Relaxed structures: HfNb2CN2

In HfNb2CN2, every Hf atom was replaced by Ti, Zr or Mo. Each began in the structure of HfNb2CN2, and the atoms and the lattice relaxed within its symmetry.

HfNb2CN2 (P3m1), unstable to distortion according to a learned potential, relaxed in LDA (VASP):
{"group": "P3m1", "cell": {"a": 3.14, "c": 7.708}, "sites": [["C", "1b", "1/3", "2/3", 0.3367], ["Hf", "1c", "2/3", "1/3", 0.1667], ["N", "1a", 0, 0, 0.9982], ["N", "1c", "2/3", "1/3", 0.6691], ["Nb", "1a", 0, 0, 0.5011], ["Nb", "1b", "1/3", "2/3", 0.8282]]}

TiNb2CN2 (P3m1), unstable to distortion according to a learned potential, relaxed in LDA (VASP):
{"group": "P3m1", "cell": {"a": 3.064, "c": 7.598}, "sites": [["C", "1b", "1/3", "2/3", 0.324], ["N", "1a", 0, 0, 0.0096], ["N", "1c", "2/3", "1/3", 0.6681], ["Nb", "1a", 0, 0, 0.4928], ["Nb", "1b", "1/3", "2/3", 0.838], ["Ti", "1c", "2/3", "1/3", 0.1675]]}

ZrNb2CN2 (P3m1), unstable to distortion according to a learned potential, relaxed in LDA (VASP):
{"group": "P3m1", "cell": {"a": 3.157, "c": 7.731}, "sites": [["C", "1b", "1/3", "2/3", 0.3412], ["N", "1a", 0, 0, 0.9922], ["N", "1c", "2/3", "1/3", 0.6696], ["Nb", "1a", 0, 0, 0.5025], ["Nb", "1b", "1/3", "2/3", 0.828], ["Zr", "1c", "2/3", "1/3", 0.1666]]}

MoNb2CN2 (P3m1), unstable to distortion according to a learned potential, relaxed in r2SCAN (our DFT code):
{"group": "P3m1", "cell": {"a": 3.111, "c": 7.698}, "sites": [["C", "1b", "1/3", "2/3", 0.3274], ["Mo", "1c", "2/3", "1/3", 0.1877], ["N", "1a", 0, 0, 0.9932], ["N", "1c", "2/3", "1/3", 0.6629], ["Nb", "1a", 0, 0, 0.4936], ["Nb", "1b", "1/3", "2/3", 0.8353]]}

MoNb2CN2 (P3m1), unstable to distortion according to a learned potential, relaxed in LDA (VASP):
{"group": "P3m1", "cell": {"a": 3.087, "c": 7.615}, "sites": [["C", "1b", "1/3", "2/3", 0.3254], ["Mo", "1c", "2/3", "1/3", 0.1804], ["N", "1a", 0, 0, 0.0006], ["N", "1c", "2/3", "1/3", 0.6641], ["Nb", "1a", 0, 0, 0.4949], ["Nb", "1b", "1/3", "2/3", 0.8346]]}

TiNb2CN2 (P3m1), held on the lattice of HfNb2CN2, relaxed in r2SCAN (our DFT code):
{"group": "P3m1", "cell": {"a": 3.169, "c": 7.755}, "sites": [["C", "1b", "1/3", "2/3", 0.3278], ["N", "1a", 0, 0, 0.0031], ["N", "1c", "2/3", "1/3", 0.67], ["Nb", "1a", 0, 0, 0.4931], ["Nb", "1b", "1/3", "2/3", 0.8354], ["Ti", "1c", "2/3", "1/3", 0.1706]]}

TiNb2CN2 (P3m1), held on the lattice of HfNb2CN2, relaxed in PBEsol (our DFT code):
{"group": "P3m1", "cell": {"a": 3.147, "c": 7.705}, "sites": [["C", "1b", "1/3", "2/3", 0.3278], ["N", "1a", 0, 0, 0.0039], ["N", "1c", "2/3", "1/3", 0.6693], ["Nb", "1a", 0, 0, 0.4944], ["Nb", "1b", "1/3", "2/3", 0.8355], ["Ti", "1c", "2/3", "1/3", 0.1691]]}

TiNb2CN2 (P3m1), held on the lattice of HfNb2CN2, relaxed in LDA (VASP):
{"group": "P3m1", "cell": {"a": 3.14, "c": 7.708}, "sites": [["C", "1b", "1/3", "2/3", 0.3258], ["N", "1a", 0, 0, 0.0068], ["N", "1c", "2/3", "1/3", 0.669], ["Nb", "1a", 0, 0, 0.4929], ["Nb", "1b", "1/3", "2/3", 0.837], ["Ti", "1c", "2/3", "1/3", 0.1684]]}
